Relaxed structures: SiC

Biaxial strain was applied to SiC in the (111) plane. Positive strain is tensile. The atoms and the rest of the lattice relaxed, so that the only stress is the imposed one.

SiC (F-43m), -3% biaxial strain in the (111) plane, relaxed in PBE (Quantum ESPRESSO):
{"group": "R3m", "cell": {"a": 3.003, "c": 7.631}, "sites": [["C", "3a", 0, 0, 0.0013], ["Si", "3a", 0, 0, 0.2487]]}

SiC (F-43m), -1.5% biaxial strain in the (111) plane, relaxed in PBE (Quantum ESPRESSO):
{"group": "R3m", "cell": {"a": 3.049, "c": 7.606}, "sites": [["C", "3a", 0, 0, 0.9994], ["Si", "3a", 0, 0, 0.7506]]}

SiC (F-43m), +1.5% biaxial strain in the (111) plane, relaxed in PBE (Quantum ESPRESSO):
{"group": "R3m", "cell": {"a": 3.142, "c": 7.561}, "sites": [["C", "3a", 0, 0, 0.0005], ["Si", "3a", 0, 0, 0.7495]]}

SiC (F-43m), +3% biaxial strain in the (111) plane, relaxed in PBE (Quantum ESPRESSO):
{"group": "R3m", "cell": {"a": 3.188, "c": 7.541}, "sites": [["C", "3a", 0, 0, 0.0009], ["Si", "3a", 0, 0, 0.7491]]}

SiC (F-43m), +3% biaxial strain in the (111) plane, other dimensions held, relaxed in PBE (Quantum ESPRESSO):
{"group": "R3m", "cell": {"a": 3.188, "c": 7.583}, "sites": [["C", "3a", 0, 0, 0.0007], ["Si", "3a", 0, 0, 0.7493]]}
